Monoclinic Cs2Li2HfO4 from first principles

Cs2Li2HfO4 was derived from Cs2Li2TiO4 (P-1) by replacing Ti by Hf.

How was it computed?
PBE: plane-wave DFT (Quantum ESPRESSO), gave the structure
PBE0: hybrid DFT (VASP), at the PBE geometry
MACE-MPA-0: machine-learned potential, relaxed for itself

Computing times, on virtual CPUs of a shared server
Method | k-points | One run
PBE (Quantum ESPRESSO) | 4×4×3 | 4.7 min on 16 CPUs
r2SCAN (GPAW) | 4×4×3 | not given
PBE0 (VASP) | 2×2×1 | not given
MACE-MPA-0 | n/a | under 1 s on 1 CPU
One run is the wall time to compute the 18-atom cell from scratch, at fixed geometry with those k-points, plus any analysis of its bands, orbitals and charges, which differs between methods.

An atom moved by 1.0 Å as the cell relaxed, so its bonds may not be those that it was built with. The cell's proportions changed by 23% as it relaxed.

Where are the atoms?
The crystal is monoclinic (C2/m). Its primitive cell in extended XYZ format, in Å:
18
Lattice="6.3736 -0.056 -0.1453 0.3271 6.3529 0.4257 2.5465 1.6182 8.8041" pbc="T T T"
Li 1.234 1.822 3.813
Li 8.013 6.093 5.272
Li 5.576 3.919 3.859
Li 3.672 3.996 5.225
O 2.238 4.596 6.252
O 7.009 3.319 2.832
O 1.56 6.441 3.514
O 7.687 1.474 5.571
O 2.13 4.985 0.733
O 7.118 2.93 8.352
O 3.788 4.08 3.303
O 5.459 3.835 5.781
Hf 2.039 4.729 2.648
Hf 7.208 3.186 6.436
Cs 4.58 6.763 6.722
Cs 4.668 1.152 2.363
Cs 5.185 4.553 0.195
Cs 4.062 3.362 8.889

What is known of its stability?
At 0 K, MACE-MPA-0 finds no imaginary vibration in a supercell of 72 atoms.

What does the calculation predict?
Band gap (eV): PBE gives 3.34, PBE0 gives 5.46
Formation energy (eV/atom): PBE gives −2.246, MACE-MPA-0 gives −2.372
Volume per atom (Å³): PBE gives 19.69, MACE-MPA-0 gives 20.07
Bulk modulus (GPa): MACE-MPA-0 gives 29

In PBE the gap is nearly direct; the valence edge is mainly O p.